Relaxed structures: Cr23C6

In Cr23C6, one Cr atom in 23 (4-fold site) was replaced by Cd or Pb. All runs used one cell of 29 atoms, in which the atoms and the lattice relaxed.

Cr23C6 (Fm-3m), relaxed in OFR2 (VASP):
{"group": "Fm-3m", "cell": {"a": 10.444}, "sites": [["C", "24e", 0, 0, 0.2779], ["Cr", "4a", 0, 0, 0], ["Cr", "8c", 0.25, 0.25, 0.25], ["Cr", "32f", 0.12, 0.12, 0.38], ["Cr", "48h", 0, 0.1703, 0.1703]]}

Cr23C6 (Fm-3m), relaxed in HSE12s (our DFT code):
{"group": "Fm-3m", "cell": {"a": 10.355}, "sites": [["C", "24e", 0, 0, 0.2787], ["Cr", "4a", 0, 0, 0], ["Cr", "8c", 0.25, 0.25, 0.25], ["Cr", "32f", 0.1196, 0.1196, 0.3804], ["Cr", "48h", 0, 0.1739, 0.1739]]}

Cd substituting for Cr (4-fold site) in Cr23C6 (Fm-3m), 1 in 23, relaxed in r2SCAN (our DFT code):
{"group": "F-43m", "cell": {"a": 10.562}, "sites": [["C", "24f", 0, 0, 0.2732], ["Cd", "4d", 0.25, 0.25, 0.75], ["Cr", "4a", 0, 0, 0], ["Cr", "4c", 0.25, 0.25, 0.25], ["Cr", "16e", 0.1033, 0.1033, 0.6033], ["Cr", "16e", 0.1224, 0.1224, 0.3776], ["Cr", "48h", 0.0002, 0.1697, 0.1697]]}

Cd substituting for Cr (4-fold site) in Cr23C6 (Fm-3m), 1 in 23, relaxed in PBEsol (our DFT code):
{"group": "F-43m", "cell": {"a": 10.513}, "sites": [["C", "24f", 0, 0, 0.2725], ["Cd", "4d", 0.25, 0.25, 0.75], ["Cr", "4a", 0, 0, 0], ["Cr", "4c", 0.25, 0.25, 0.25], ["Cr", "16e", 0.103, 0.103, 0.603], ["Cr", "16e", 0.1227, 0.1227, 0.3773], ["Cr", "48h", 0.0006, 0.1694, 0.1694]]}

Cd substituting for Cr (4-fold site) in Cr23C6 (Fm-3m), 1 in 23, relaxed in OFR2 (VASP):
{"group": "F-43m", "cell": {"a": 10.527}, "sites": [["C", "24f", 0, 0, 0.2724], ["Cd", "4d", 0.25, 0.25, 0.75], ["Cr", "4a", 0, 0, 0], ["Cr", "4c", 0.25, 0.25, 0.25], ["Cr", "16e", 0.1032, 0.1032, 0.6032], ["Cr", "16e", 0.1231, 0.1231, 0.3769], ["Cr", "48h", 0.0005, 0.17, 0.17]]}

Cd substituting for Cr (4-fold site) in Cr23C6 (Fm-3m), 1 in 23, relaxed in HSE06 (our DFT code):
{"group": "F-43m", "cell": {"a": 10.477}, "sites": [["C", "24f", 0, 0, 0.2727], ["Cd", "4d", 0.25, 0.25, 0.75], ["Cr", "4a", 0, 0, 0], ["Cr", "4c", 0.25, 0.25, 0.25], ["Cr", "16e", 0.1041, 0.1041, 0.6041], ["Cr", "16e", 0.1213, 0.1213, 0.3787], ["Cr", "48h", 0.0006, 0.1709, 0.8291]]}

Cd substituting for Cr (4-fold site) in Cr23C6 (Fm-3m), 1 in 23, relaxed in HSE12s (our DFT code):
{"group": "F-43m", "cell": {"a": 10.437}, "sites": [["C", "24f", 0, 0, 0.2703], ["Cd", "4d", 0.25, 0.25, 0.75], ["Cr", "4a", 0, 0, 0], ["Cr", "4c", 0.25, 0.25, 0.25], ["Cr", "16e", 0.1046, 0.1046, 0.6046], ["Cr", "16e", 0.1205, 0.1205, 0.3795], ["Cr", "48h", 0.0009, 0.1732, 0.8268]]}

Pb substituting for Cr (4-fold site) in Cr23C6 (Fm-3m), 1 in 23, relaxed in r2SCAN (our DFT code):
{"group": "F-43m", "cell": {"a": 10.59}, "sites": [["C", "24f", 0, 0, 0.2728], ["Cr", "4a", 0, 0, 0], ["Cr", "4c", 0.25, 0.25, 0.25], ["Cr", "16e", 0.1023, 0.1023, 0.6023], ["Cr", "16e", 0.1225, 0.1225, 0.3775], ["Cr", "48h", 0.002, 0.1687, 0.1687], ["Pb", "4d", 0.25, 0.25, 0.75]]}

Pb substituting for Cr (4-fold site) in Cr23C6 (Fm-3m), 1 in 23, relaxed in PBEsol (our DFT code):
{"group": "F-43m", "cell": {"a": 10.543}, "sites": [["C", "24f", 0, 0, 0.2721], ["Cr", "4a", 0, 0, 0], ["Cr", "4c", 0.25, 0.25, 0.25], ["Cr", "16e", 0.1022, 0.1022, 0.6022], ["Cr", "16e", 0.1227, 0.1227, 0.3773], ["Cr", "48h", 0.0021, 0.1686, 0.1686], ["Pb", "4d", 0.25, 0.25, 0.75]]}

Pb substituting for Cr (4-fold site) in Cr23C6 (Fm-3m), 1 in 23, relaxed in OFR2 (VASP):
{"group": "F-43m", "cell": {"a": 10.556}, "sites": [["C", "24f", 0, 0, 0.2721], ["Cr", "4a", 0, 0, 0], ["Cr", "4c", 0.25, 0.25, 0.25], ["Cr", "16e", 0.1024, 0.1024, 0.6024], ["Cr", "16e", 0.1231, 0.1231, 0.3769], ["Cr", "48h", 0.0023, 0.169, 0.169], ["Pb", "4d", 0.25, 0.25, 0.75]]}

Pb substituting for Cr (4-fold site) in Cr23C6 (Fm-3m), 1 in 23, relaxed in HSE06 (our DFT code):
{"group": "F-43m", "cell": {"a": 10.506}, "sites": [["C", "24f", 0, 0, 0.2735], ["Cr", "4a", 0, 0, 0], ["Cr", "4c", 0.25, 0.25, 0.25], ["Cr", "16e", 0.1022, 0.1022, 0.6022], ["Cr", "16e", 0.1219, 0.1219, 0.3781], ["Cr", "48h", 0.0016, 0.1688, 0.1688], ["Pb", "4d", 0.25, 0.25, 0.75]]}
